Relaxed structures: Sc2NiGa

In Sc2NiGa, a fraction x of the Sc atoms was replaced by Lu. Every composition used one cell of 8 atoms with 4 of these sites, and the atoms and the lattice relaxed.

Sc2NiGa (P4/mmm), relaxed in r2SCAN (VASP):
{"group": "P4/mmm", "cell": {"a": 3.223, "c": 6.633}, "sites": [["Ga", "1d", 0.5, 0.5, 0.5], ["Ni", "1c", 0.5, 0.5, 0], ["Sc", "2g", 0, 0, 0.2301]]}

Sc2NiGa (P4/mmm), relaxed in PBEsol (VASP):
{"group": "P4/mmm", "cell": {"a": 3.188, "c": 6.595}, "sites": [["Ga", "1d", 0.5, 0.5, 0.5], ["Ni", "1c", 0.5, 0.5, 0], ["Sc", "2g", 0, 0, 0.2298]]}

LuSc3Ni2Ga2 (I4mm), relaxed in PBEsol (VASP):
{"group": "I4mm", "cell": {"a": 4.556, "c": 13.324}, "sites": [["Ga", "4b", 0, 0.5, 0.2558], ["Lu", "2a", 0, 0, 0.1153], ["Ni", "4b", 0, 0.5, 0.4927], ["Sc", "2a", 0, 0, 0.3876], ["Sc", "2a", 0, 0, 0.6161], ["Sc", "2a", 0, 0, 0.8839]]}

LuScNiGa (I4/mmm), relaxed in PBEsol (VASP):
{"group": "I4/mmm", "cell": {"a": 4.6, "c": 13.484}, "sites": [["Ga", "4c", 0, 0.5, 0], ["Lu", "4e", 0, 0, 0.1368], ["Ni", "4d", 0, 0.5, 0.25], ["Sc", "4e", 0, 0, 0.367]]}

Lu3ScNi2Ga2 (I4mm), relaxed in PBEsol (VASP):
{"group": "I4mm", "cell": {"a": 4.644, "c": 13.604}, "sites": [["Ga", "4b", 0, 0.5, 0.2545], ["Lu", "2a", 0, 0, 0.1135], ["Lu", "2a", 0, 0, 0.3853], ["Lu", "2a", 0, 0, 0.6173], ["Ni", "4b", 0, 0.5, 0.4948], ["Sc", "2a", 0, 0, 0.8854]]}

Lu2NiGa (P4/mmm), relaxed in r2SCAN (VASP):
{"group": "P4/mmm", "cell": {"a": 3.347, "c": 6.91}, "sites": [["Ga", "1d", 0.5, 0.5, 0.5], ["Lu", "2g", 0, 0, 0.2307], ["Ni", "1c", 0.5, 0.5, 0]]}

Lu2NiGa (P4/mmm), relaxed in PBEsol (VASP):
{"group": "P4/mmm", "cell": {"a": 3.313, "c": 6.874}, "sites": [["Ga", "1d", 0.5, 0.5, 0.5], ["Lu", "2g", 0, 0, 0.2301], ["Ni", "1c", 0.5, 0.5, 0]]}
